Relaxed structures: BiTaO4

In BiTaO4, one Ta atom in 4 (site 1 of 2) was replaced by Y, Pd or La. All runs used one cell of 24 atoms, in which the atoms and the lattice relaxed.

Y substituting for Ta (site 1 of 2) in BiTaO4 (P-1), 1 in 4, relaxed in r2SCAN:
24
Lattice="5.4567 0.0672 0.0055 -0.3478 7.9562 0.2207 -0.0181 -1.5225 7.5982" pbc="T T T"
O 1.664 5.542 0.462
O 5.272 1.102 1.091
Bi 3.813 6.837 1.272
O 2.724 0.471 1.352
Ta 3.865 2.456 1.493
O 4.68 4.098 1.605
O 2.119 2.848 2.194
Y 1.124 4.752 2.468
Bi 1.156 0.783 2.935
O -0.127 6.69 2.935
O 2.86 5.985 3.234
O 4.411 1.981 3.477
O 0.206 4.499 4.489
Bi 4.171 6.028 4.844
O 2.549 0.496 4.877
O 5.166 -0.032 5.234
Ta 3.949 1.71 5.317
O 2.825 3.302 5.422
O 2.469 5.83 6.13
O 0.177 2.404 6.169
Ta 1.205 4.003 6.246
Bi 1.53 -0.41 6.721
O -0.124 5.517 6.708
O 3.406 1.117 7.217

Y substituting for Ta (site 1 of 2) in BiTaO4 (P-1), 1 in 4, relaxed in PBEsol:
24
Lattice="5.4275 0.0724 0.009 -0.3378 7.9191 0.2669 -0.0152 -1.4697 7.5447" pbc="T T T"
O 1.704 5.488 0.526
O 5.302 1.195 1.042
O 2.743 0.506 1.309
Bi 3.74 6.72 1.276
Ta 3.857 2.466 1.491
O 4.611 4.159 1.592
O 2.119 2.818 2.261
Y 1.09 4.695 2.506
Bi 1.154 0.765 2.923
O -0.166 6.632 2.954
O 2.779 5.98 3.243
O 4.479 2.033 3.448
O 0.198 4.479 4.522
O 2.562 0.557 4.815
Bi 4.132 6.032 4.848
O 5.144 0.012 5.207
Ta 3.949 1.753 5.289
O 2.838 3.361 5.379
O 0.222 2.39 6.175
Ta 1.22 4.014 6.243
O 2.46 5.83 6.158
Bi 1.489 -0.354 6.726
O -0.096 5.519 6.741
O 3.365 1.211 7.172

Y substituting for Ta (site 1 of 2) in BiTaO4 (P-1), 1 in 4, relaxed in r2SCAN+D3(BJ)-ATM:
24
Lattice="5.4381 0.0689 0.0061 -0.3437 7.9161 0.2391 -0.018 -1.4966 7.5735" pbc="T T T"
O 1.685 5.502 0.486
O 5.266 1.117 1.073
O 2.719 0.476 1.334
Bi 3.788 6.779 1.273
Ta 3.856 2.453 1.489
O 4.648 4.11 1.597
O 2.111 2.828 2.208
Y 1.112 4.72 2.486
Bi 1.154 0.773 2.929
O -0.141 6.647 2.946
O 2.828 5.97 3.244
O 4.425 1.993 3.462
O 0.193 4.469 4.5
Bi 4.148 6.004 4.846
O 2.548 0.52 4.856
O 5.147 -0.021 5.218
Ta 3.945 1.724 5.302
O 2.833 3.326 5.396
O 2.461 5.821 6.138
O 0.203 2.382 6.172
Ta 1.211 3.995 6.247
Bi 1.508 -0.378 6.717
O -0.116 5.498 6.714
O 3.385 1.153 7.194

Y substituting for Ta (site 1 of 2) in BiTaO4 (P-1), 1 in 4, relaxed in HSE06:
24
Lattice="5.4586 0.0593 0.0037 -0.3597 7.9775 0.194 -0.018 -1.5525 7.614" pbc="T T T"
O 1.605 5.57 0.424
O 5.254 1.057 1.126
Bi 3.852 6.908 1.287
O 2.725 0.463 1.396
Ta 3.855 2.444 1.498
O 4.718 4.047 1.611
O 2.118 2.878 2.16
Y 1.135 4.786 2.443
Bi 1.157 0.8 2.929
O -0.094 6.733 2.908
O 2.917 5.967 3.231
O 4.353 1.948 3.492
O 0.196 4.541 4.458
Bi 4.18 6.031 4.837
O 2.531 0.442 4.896
O 5.164 -0.068 5.23
Ta 3.93 1.683 5.324
O 2.78 3.236 5.447
O 0.123 2.429 6.137
O 2.466 5.809 6.087
Ta 1.178 4.006 6.236
Bi 1.572 -0.456 6.687
O -0.161 5.52 6.671
O 3.419 1.039 7.227

Pd substituting for Ta (site 1 of 2) in BiTaO4 (P-1), 1 in 4, spin-polarized, relaxed in r2SCAN:
24
Lattice="5.5055 0.0384 0.0101 -0.3921 7.6241 0.0561 -0.003 -1.6106 7.5524" pbc="T T T"
O 1.638 5.111 0.449
Bi 3.759 6.532 0.967
O 5.222 0.981 1.069
O 2.686 0.54 1.367
Ta 3.839 2.382 1.499
O 4.928 3.871 1.658
O 2.101 2.948 2.16
Pd 1.097 4.671 2.345
O -0.047 6.289 2.568
Bi 1.125 0.741 2.911
O 2.693 5.678 2.877
O 4.319 1.804 3.413
O 0.595 4.292 4.212
Bi 4.089 5.369 4.629
O 2.482 0.306 4.811
O 5.149 -0.264 5.121
Ta 3.996 1.4 5.251
O 2.991 3.111 5.408
O 0.22 2.14 5.945
Ta 1.278 3.707 6.168
O 2.441 5.489 6.235
O -0.167 5.012 6.537
Bi 1.453 -0.462 6.663
O 3.44 0.976 7.161

Pd substituting for Ta (site 1 of 2) in BiTaO4 (P-1), 1 in 4, spin-polarized, relaxed in PBEsol:
24
Lattice="5.4935 0.0334 0.0152 -0.398 7.6076 0.0838 0.0052 -1.579 7.5027" pbc="T T T"
O 1.649 5.091 0.474
O 5.204 0.991 1.04
Bi 3.708 6.505 0.965
O 2.673 0.552 1.363
Ta 3.826 2.379 1.509
O 4.914 3.878 1.646
O 2.073 2.926 2.166
Pd 1.089 4.655 2.345
O -0.062 6.258 2.588
Bi 1.101 0.745 2.924
O 2.701 5.622 2.859
O 4.345 1.833 3.395
O 0.609 4.272 4.211
Bi 4.082 5.366 4.617
O 2.482 0.331 4.765
O 5.153 -0.221 5.09
Ta 3.994 1.413 5.243
O 3.009 3.152 5.367
O 0.226 2.151 5.949
Ta 1.287 3.726 6.125
O 2.444 5.498 6.257
O -0.142 5.038 6.534
Bi 1.431 -0.436 6.662
O 3.412 1.021 7.122

Pd substituting for Ta (site 1 of 2) in BiTaO4 (P-1), 1 in 4, spin-polarized, relaxed in r2SCAN+D3(BJ)-ATM:
24
Lattice="5.4942 0.0374 0.0104 -0.3924 7.5976 0.0578 -0.0023 -1.6031 7.5324" pbc="T T T"
O 1.641 5.094 0.452
Bi 3.75 6.501 0.963
O 5.212 0.981 1.057
O 2.677 0.536 1.362
Ta 3.832 2.373 1.495
O 4.912 3.869 1.646
O 2.091 2.934 2.155
Pd 1.092 4.655 2.341
O -0.05 6.269 2.568
Bi 1.123 0.742 2.912
O 2.686 5.66 2.876
O 4.317 1.804 3.401
O 0.592 4.267 4.204
Bi 4.075 5.341 4.617
O 2.479 0.304 4.792
O 5.14 -0.265 5.107
Ta 3.99 1.393 5.239
O 2.994 3.111 5.387
O 0.229 2.122 5.938
Ta 1.277 3.696 6.151
O 2.437 5.475 6.222
O -0.167 4.993 6.527
Bi 1.442 -0.455 6.656
O 3.424 0.983 7.14

Pd substituting for Ta (site 1 of 2) in BiTaO4 (P-1), 1 in 4, spin-polarized, relaxed in HSE06:
24
Lattice="5.486 0.0402 0.0062 -0.3882 7.6277 0.0571 -0.009 -1.6107 7.5481" pbc="T T T"
O 1.609 5.114 0.452
Bi 3.763 6.556 0.982
O 5.205 0.975 1.086
O 2.683 0.547 1.371
Ta 3.821 2.389 1.504
O 4.926 3.858 1.672
O 2.1 2.971 2.161
Pd 1.09 4.674 2.345
O -0.03 6.29 2.552
Bi 1.121 0.733 2.888
O 2.689 5.673 2.88
O 4.292 1.798 3.413
O 0.57 4.318 4.198
Bi 4.077 5.383 4.63
O 2.471 0.309 4.817
O 5.126 -0.271 5.104
Ta 3.979 1.411 5.246
O 2.967 3.102 5.412
O 0.216 2.146 5.929
Ta 1.265 3.714 6.178
O 2.419 5.487 6.209
O -0.19 5.007 6.516
Bi 1.465 -0.461 6.631
O 3.433 0.962 7.159

La substituting for Ta (site 1 of 2) in BiTaO4 (P-1), 1 in 4, relaxed in r2SCAN:
24
Lattice="5.4794 0.1441 0.126 -0.227 7.879 0.4122 0.1246 -1.3297 7.6559" pbc="T T T"
O 1.862 4.971 0.619
O 0.156 1.437 1.114
O 2.946 0.586 1.247
Ta 3.971 2.514 1.413
Bi 3.8 6.508 1.373
O 4.566 4.275 1.696
O 2.459 2.651 2.605
Bi 1.425 0.663 2.929
La 1.003 4.404 2.931
O 5.146 6.834 3.096
O 2.649 6.115 3.42
O 5.043 2.41 3.723
O 3.081 0.548 4.697
Bi 4.033 6.539 4.936
O 0.083 4.972 5.083
O 5.43 0.169 5.435
Ta 4.206 2.044 5.389
O 2.809 3.352 5.465
O 0.233 2.636 6.305
O 2.701 5.838 6.425
Ta 1.361 4.164 6.627
Bi 1.546 -0.304 6.909
O 3.617 1.372 7.281
O 0.399 5.624 7.612

La substituting for Ta (site 1 of 2) in BiTaO4 (P-1), 1 in 4, relaxed in PBEsol:
24
Lattice="5.456 0.1372 0.1214 -0.2355 7.8379 0.4265 0.1195 -1.3075 7.6251" pbc="T T T"
O 1.86 4.948 0.646
O 0.149 1.426 1.111
O 2.913 0.601 1.227
Ta 3.948 2.5 1.421
Bi 3.761 6.47 1.352
O 4.554 4.27 1.666
O 2.45 2.649 2.625
Bi 1.394 0.648 2.937
La 0.986 4.381 2.918
O 5.122 6.783 3.093
O 2.602 6.098 3.421
O 5.011 2.404 3.679
O 3.044 0.551 4.703
Bi 4.006 6.498 4.932
O 0.08 4.917 5.071
O 5.418 0.19 5.383
Ta 4.187 2.041 5.365
O 2.805 3.364 5.454
O 0.256 2.588 6.287
O 2.685 5.812 6.453
Ta 1.344 4.152 6.608
Bi 1.562 -0.264 6.894
O 3.579 1.383 7.248
O 0.365 5.6 7.581

La substituting for Ta (site 1 of 2) in BiTaO4 (P-1), 1 in 4, relaxed in r2SCAN+D3(BJ)-ATM:
24
Lattice="5.4664 0.1434 0.1235 -0.2272 7.8479 0.4253 0.121 -1.3107 7.6353" pbc="T T T"
O 1.867 4.941 0.632
O 0.153 1.432 1.111
O 2.931 0.592 1.238
Ta 3.959 2.511 1.41
Bi 3.79 6.485 1.366
O 4.558 4.271 1.685
O 2.458 2.643 2.61
Bi 1.42 0.655 2.927
La 1 4.387 2.935
O 5.126 6.805 3.099
O 2.628 6.104 3.427
O 5.034 2.413 3.708
O 3.065 0.561 4.686
Bi 4.017 6.517 4.936
O 0.074 4.947 5.088
O 5.412 0.176 5.414
Ta 4.197 2.05 5.373
O 2.804 3.363 5.449
O 0.245 2.614 6.299
O 2.695 5.827 6.434
Ta 1.357 4.156 6.622
Bi 1.542 -0.276 6.896
O 3.597 1.384 7.257
O 0.396 5.612 7.607

La substituting for Ta (site 1 of 2) in BiTaO4 (P-1), 1 in 4, relaxed in HSE06:
24
Lattice="5.4722 0.1426 0.1307 -0.2283 7.8867 0.3892 0.1318 -1.3535 7.6634" pbc="T T T"
O 1.845 5.005 0.602
O 0.161 1.435 1.111
O 2.955 0.576 1.27
Ta 3.967 2.502 1.407
Bi 3.791 6.505 1.401
O 4.562 4.254 1.702
O 2.444 2.655 2.591
Bi 1.423 0.695 2.923
La 0.998 4.416 2.915
O 5.145 6.84 3.095
O 2.685 6.082 3.403
O 5.043 2.393 3.74
O 3.102 0.513 4.682
Bi 4.037 6.537 4.92
O 0.082 4.986 5.052
Ta 4.204 2.021 5.397
O 5.425 0.141 5.456
O 2.8 3.306 5.475
O 0.214 2.656 6.296
O 2.702 5.825 6.373
Ta 1.361 4.161 6.617
Bi 1.54 -0.35 6.9
O 3.625 1.338 7.289
O 0.397 5.615 7.581
